Relaxed structures: NaLiCdO2

Biaxial strain was applied to NaLiCdO2 in the (001) plane. Positive strain is tensile. Indices refer to the conventional cell of the ordered crystal (C2/m). The atoms and the rest of the lattice relaxed, so that the only stress is the imposed one.

NaLiCdO2 (C2/m), relaxed in PBEsol:
{"group": "C2/m", "cell": {"a": 11.583, "b": 3.373, "c": 6.703, "beta": 98.69}, "sites": [["Cd", "4i", 0.0303, 0.5, 0.7306], ["Li", "4i", 0.1817, 0, 0.5535], ["Na", "4i", 0.2013, 0, 0.1634], ["O", "4i", 0.1408, 0, 0.8271], ["O", "4i", 0.1446, 0.5, 0.4118]]}

NaLiCdO2 (C2/m), relaxed in r2SCAN+D3(BJ):
{"group": "C2/m", "cell": {"a": 11.458, "b": 3.354, "c": 6.499, "beta": 95.99}, "sites": [["Cd", "4i", 0.0253, 0.5, 0.7413], ["Li", "4i", 0.1813, 0, 0.5583], ["Na", "4i", 0.2084, 0, 0.17], ["O", "4i", 0.1365, 0, 0.8381], ["O", "4i", 0.1452, 0.5, 0.4176]]}

NaLiCdO2 (C2/m), relaxed in HSEsol:
{"group": "C2/m", "cell": {"a": 11.43, "b": 3.365, "c": 6.622, "beta": 97.69}, "sites": [["Cd", "4i", 0.0321, 0.5, 0.7292], ["Li", "4i", 0.184, 0, 0.5559], ["Na", "4i", 0.2024, 0, 0.1646], ["O", "4i", 0.1396, 0, 0.8297], ["O", "4i", 0.1425, 0.5, 0.4175]]}

NaLiCdO2 (C2/m), +0.75% biaxial strain in the (001) plane, relaxed in HSE06:
{"group": "C2/m", "cell": {"a": 11.661, "b": 3.419, "c": 6.673, "beta": 98.75}, "sites": [["Cd", "4i", 0.0319, 0.5, 0.7299], ["Li", "4i", 0.1834, 0, 0.5543], ["Na", "4i", 0.2031, 0, 0.1644], ["O", "4i", 0.1388, 0, 0.8268], ["O", "4i", 0.1431, 0.5, 0.414]]}

NaLiCdO2 (C2/m), +0.75% biaxial strain in the (001) plane, relaxed in PBEsol:
{"group": "C2/m", "cell": {"a": 11.669, "b": 3.398, "c": 6.684, "beta": 99.41}, "sites": [["Cd", "4i", 0.0305, 0.5, 0.7305], ["Li", "4i", 0.1813, 0, 0.5525], ["Na", "4i", 0.2015, 0, 0.1636], ["O", "4i", 0.1401, 0, 0.8252], ["O", "4i", 0.1449, 0.5, 0.41]]}

NaLiCdO2 (C2/m), +0.75% biaxial strain in the (001) plane, relaxed in r2SCAN:
{"group": "C2/m", "cell": {"a": 11.648, "b": 3.402, "c": 6.631, "beta": 98.27}, "sites": [["Cd", "4i", 0.03, 0.5, 0.733], ["Li", "4i", 0.1826, 0, 0.5549], ["Na", "4i", 0.2042, 0, 0.1658], ["O", "4i", 0.1396, 0, 0.8291], ["O", "4i", 0.1442, 0.5, 0.4144]]}

NaLiCdO2 (C2/m), +0.75% biaxial strain in the (001) plane, relaxed in r2SCAN+D3(BJ):
{"group": "C2/m", "cell": {"a": 11.542, "b": 3.379, "c": 6.485, "beta": 96.75}, "sites": [["Cd", "4i", 0.026, 0.5, 0.7407], ["Li", "4i", 0.1811, 0, 0.5573], ["Na", "4i", 0.2083, 0, 0.17], ["O", "4i", 0.1364, 0, 0.836], ["O", "4i", 0.1454, 0.5, 0.4162]]}

NaLiCdO2 (C2/m), +0.75% biaxial strain in the (001) plane, relaxed in HSEsol:
{"group": "C2/m", "cell": {"a": 11.51, "b": 3.39, "c": 6.597, "beta": 98.23}, "sites": [["Cd", "4i", 0.0323, 0.5, 0.7293], ["Li", "4i", 0.1836, 0, 0.5553], ["Na", "4i", 0.2026, 0, 0.165], ["O", "4i", 0.1388, 0, 0.8284], ["O", "4i", 0.1427, 0.5, 0.4164]]}

NaLiCdO2 (C2/m), +1.5% biaxial strain in the (001) plane, relaxed in HSE06:
{"group": "C2/m", "cell": {"a": 11.747, "b": 3.445, "c": 6.657, "beta": 99.41}, "sites": [["Cd", "4i", 0.0323, 0.5, 0.7299], ["Li", "4i", 0.183, 0, 0.5536], ["Na", "4i", 0.2031, 0, 0.1646], ["O", "4i", 0.1382, 0, 0.825], ["O", "4i", 0.1432, 0.5, 0.4125]]}

NaLiCdO2 (C2/m), +1.5% biaxial strain in the (001) plane, relaxed in PBEsol:
{"group": "C2/m", "cell": {"a": 11.756, "b": 3.423, "c": 6.667, "beta": 100.16}, "sites": [["Cd", "4i", 0.0307, 0.5, 0.7306], ["Li", "4i", 0.1809, 0, 0.5515], ["Na", "4i", 0.2016, 0, 0.1636], ["O", "4i", 0.1395, 0, 0.8232], ["O", "4i", 0.1452, 0.5, 0.4081]]}

NaLiCdO2 (C2/m), +1.5% biaxial strain in the (001) plane, relaxed in r2SCAN:
{"group": "C2/m", "cell": {"a": 11.734, "b": 3.427, "c": 6.601, "beta": 98.87}, "sites": [["Cd", "4i", 0.0299, 0.5, 0.7338], ["Li", "4i", 0.182, 0, 0.5541], ["Na", "4i", 0.2049, 0, 0.1665], ["O", "4i", 0.1386, 0, 0.8278], ["O", "4i", 0.1447, 0.5, 0.4127]]}

NaLiCdO2 (C2/m), +1.5% biaxial strain in the (001) plane, relaxed in r2SCAN+D3(BJ):
{"group": "C2/m", "cell": {"a": 11.625, "b": 3.404, "c": 6.473, "beta": 97.54}, "sites": [["Cd", "4i", 0.0266, 0.5, 0.7402], ["Li", "4i", 0.1808, 0, 0.5563], ["Na", "4i", 0.2082, 0, 0.1701], ["O", "4i", 0.1361, 0, 0.8338], ["O", "4i", 0.1457, 0.5, 0.4147]]}

NaLiCdO2 (C2/m), +1.5% biaxial strain in the (001) plane, relaxed in HSEsol:
{"group": "C2/m", "cell": {"a": 11.595, "b": 3.415, "c": 6.58, "beta": 98.86}, "sites": [["Cd", "4i", 0.0327, 0.5, 0.7292], ["Li", "4i", 0.1833, 0, 0.5546], ["Na", "4i", 0.2025, 0, 0.1652], ["O", "4i", 0.1383, 0, 0.8268], ["O", "4i", 0.1428, 0.5, 0.4151]]}

NaLiCdO2 (C2/m), +2.25% biaxial strain in the (001) plane, relaxed in HSE06:
{"group": "C2/m", "cell": {"a": 11.834, "b": 3.47, "c": 6.638, "beta": 100.03}, "sites": [["Cd", "4i", 0.0325, 0.5, 0.7301], ["Li", "4i", 0.1826, 0, 0.553], ["Na", "4i", 0.203, 0, 0.1649], ["O", "4i", 0.1376, 0, 0.8235], ["O", "4i", 0.1433, 0.5, 0.4112]]}

NaLiCdO2 (C2/m), +2.25% biaxial strain in the (001) plane, relaxed in PBEsol:
{"group": "C2/m", "cell": {"a": 11.844, "b": 3.449, "c": 6.646, "beta": 100.91}, "sites": [["Cd", "4i", 0.0306, 0.5, 0.7311], ["Li", "4i", 0.1804, 0, 0.5504], ["Na", "4i", 0.202, 0, 0.1639], ["O", "4i", 0.1386, 0, 0.8213], ["O", "4i", 0.1456, 0.5, 0.4061]]}

NaLiCdO2 (C2/m), +2.25% biaxial strain in the (001) plane, relaxed in r2SCAN:
{"group": "C2/m", "cell": {"a": 11.82, "b": 3.452, "c": 6.578, "beta": 99.57}, "sites": [["Cd", "4i", 0.0299, 0.5, 0.7343], ["Li", "4i", 0.1814, 0, 0.5532], ["Na", "4i", 0.2053, 0, 0.1669], ["O", "4i", 0.1377, 0, 0.8261], ["O", "4i", 0.1451, 0.5, 0.411]]}

NaLiCdO2 (C2/m), +2.25% biaxial strain in the (001) plane, relaxed in r2SCAN+D3(BJ):
{"group": "C2/m", "cell": {"a": 11.709, "b": 3.429, "c": 6.457, "beta": 98.33}, "sites": [["Cd", "4i", 0.027, 0.5, 0.7401], ["Li", "4i", 0.1805, 0, 0.5552], ["Na", "4i", 0.2083, 0, 0.1703], ["O", "4i", 0.1357, 0, 0.8317], ["O", "4i", 0.146, 0.5, 0.413]]}

NaLiCdO2 (C2/m), +2.25% biaxial strain in the (001) plane, relaxed in HSEsol:
{"group": "C2/m", "cell": {"a": 11.68, "b": 3.441, "c": 6.561, "beta": 99.48}, "sites": [["Cd", "4i", 0.0331, 0.5, 0.7292], ["Li", "4i", 0.1829, 0, 0.5539], ["Na", "4i", 0.2025, 0, 0.1654], ["O", "4i", 0.1376, 0, 0.8252], ["O", "4i", 0.1429, 0.5, 0.4139]]}

NaLiCdO2 (C2/m), +2.25% biaxial strain in the (001) plane, other dimensions held, relaxed in HSE06:
{"group": "C2/m", "cell": {"a": 11.835, "b": 3.47, "c": 6.679, "beta": 98.14}, "sites": [["Cd", "4i", 0.0329, 0.5, 0.7273], ["Li", "4i", 0.1831, 0, 0.5546], ["Na", "4i", 0.2018, 0, 0.1631], ["O", "4i", 0.1366, 0, 0.8249], ["O", "4i", 0.1418, 0.5, 0.4137]]}

NaLiCdO2 (C2/m), +2.25% biaxial strain in the (001) plane, other dimensions held, relaxed in PBEsol:
{"group": "C2/m", "cell": {"a": 11.843, "b": 3.449, "c": 6.707, "beta": 98.86}, "sites": [["Cd", "4i", 0.0314, 0.5, 0.7273], ["Li", "4i", 0.1812, 0, 0.5525], ["Na", "4i", 0.2003, 0, 0.1621], ["O", "4i", 0.1378, 0, 0.823], ["O", "4i", 0.1436, 0.5, 0.4098]]}

NaLiCdO2 (C2/m), +2.25% biaxial strain in the (001) plane, other dimensions held, relaxed in r2SCAN:
{"group": "C2/m", "cell": {"a": 11.823, "b": 3.452, "c": 6.637, "beta": 97.65}, "sites": [["Cd", "4i", 0.0304, 0.5, 0.7309], ["Li", "4i", 0.1823, 0, 0.5549], ["Na", "4i", 0.2037, 0, 0.1648], ["O", "4i", 0.1369, 0, 0.8274], ["O", "4i", 0.1434, 0.5, 0.4137]]}

NaLiCdO2 (C2/m), +2.25% biaxial strain in the (001) plane, other dimensions held, relaxed in r2SCAN+D3(BJ):
{"group": "C2/m", "cell": {"a": 11.717, "b": 3.429, "c": 6.5, "beta": 96.2}, "sites": [["Cd", "4i", 0.027, 0.5, 0.7376], ["Li", "4i", 0.1811, 0, 0.5571], ["Na", "4i", 0.2072, 0, 0.1683], ["O", "4i", 0.1343, 0, 0.8338], ["O", "4i", 0.1444, 0.5, 0.4151]]}

NaLiCdO2 (C2/m), +2.25% biaxial strain in the (001) plane, other dimensions held, relaxed in HSEsol:
{"group": "C2/m", "cell": {"a": 11.683, "b": 3.441, "c": 6.617, "beta": 97.75}, "sites": [["Cd", "4i", 0.0334, 0.5, 0.7264], ["Li", "4i", 0.1835, 0, 0.5552], ["Na", "4i", 0.2013, 0, 0.1633], ["O", "4i", 0.1367, 0, 0.826], ["O", "4i", 0.1415, 0.5, 0.4157]]}
